CaZnTeO5 (C2/c)

The starting structure is a calculated one from the Alexandria database (agm005065004).

Method
The geometry is from HSE06 (420 eV cutoff) under symmetry constraints. Single-point runs followed with the hybrid HISS+SOC. Values from r2SCAN and the machine-learned potential MACE-MPA-0 follow a separate relaxation.

Computing times, on virtual CPUs of a shared AMD EPYC server
Method | k-points | One run
HSE06 | 5×5×4 | 77 s on 4 CPUs
r2SCAN | 5×5×4 | 99 s on 1 CPU
r2SCAN (second run) | 5×5×4 | 40 s on 1 CPU
HISS+SOC | 3×3×2 | 2.9 min on 4 CPUs
MACE-MPA-0 | n/a | under 1 s on 1 CPU
One run is the wall time to compute the 16-atom cell from scratch, at fixed geometry with those k-points, plus any analysis of its bands, orbitals and charges, which differs between methods. Semilocal runs correct the energies, forces and stresses of HISS+SOC for a coarse k-mesh, and a single run's time leaves them out.

HISS is a doubly range-separated hybrid on PBE, with exact exchange only at middle range.

Properties
Property | HSE06 | r2SCAN | HISS+SOC | MACE-MPA-0
Band gap (eV) | 3.87 | 2.65 | 4.87 | n/a
Formation energy (eV/atom) | −1.758 | −1.896 | n/a | −1.878
Volume per atom (Å³) | 13.13 | 12.95 | n/a | 13.58
Harmonic-mean electron mass (m_e) | n/a | 0.374 | 0.397 | n/a
Highest TO phonon at Γ (cm⁻¹) | n/a | n/a | n/a | 739

In HSE06 the gap is direct.

Stability
At 0 K, PBEsol in a DFT program finds it unstable against strain.

Structure
The crystal is monoclinic (C2/c). Its primitive cell in POSCAR format:
CaZnTeO5
1.0
3.4017 -4.6016 0.0076
3.4017 4.6016 0.0076
-3.2637 0 6.7021
O Ca Zn Te
10 2 2 2
Direct
0.9348 0.0652 0.75
0.0652 0.9348 0.25
0.8932 0.2856 0.0811
0.1068 0.7144 0.9189
0.7144 0.1068 0.4189
0.2856 0.8932 0.5811
0.7439 0.6604 0.4084
0.2561 0.3396 0.5916
0.3396 0.2561 0.0916
0.6604 0.7439 0.9084
0.6728 0.3272 0.75
0.3272 0.6728 0.25
0.3093 0.6907 0.75
0.6907 0.3093 0.25
0 0 0.5
0 0 0

Ca has 7 O at 2.40 to 2.57 Å; Zn has 4 O at 1.92 to 1.94 Å; Te has 6 O at 1.87 to 1.96 Å.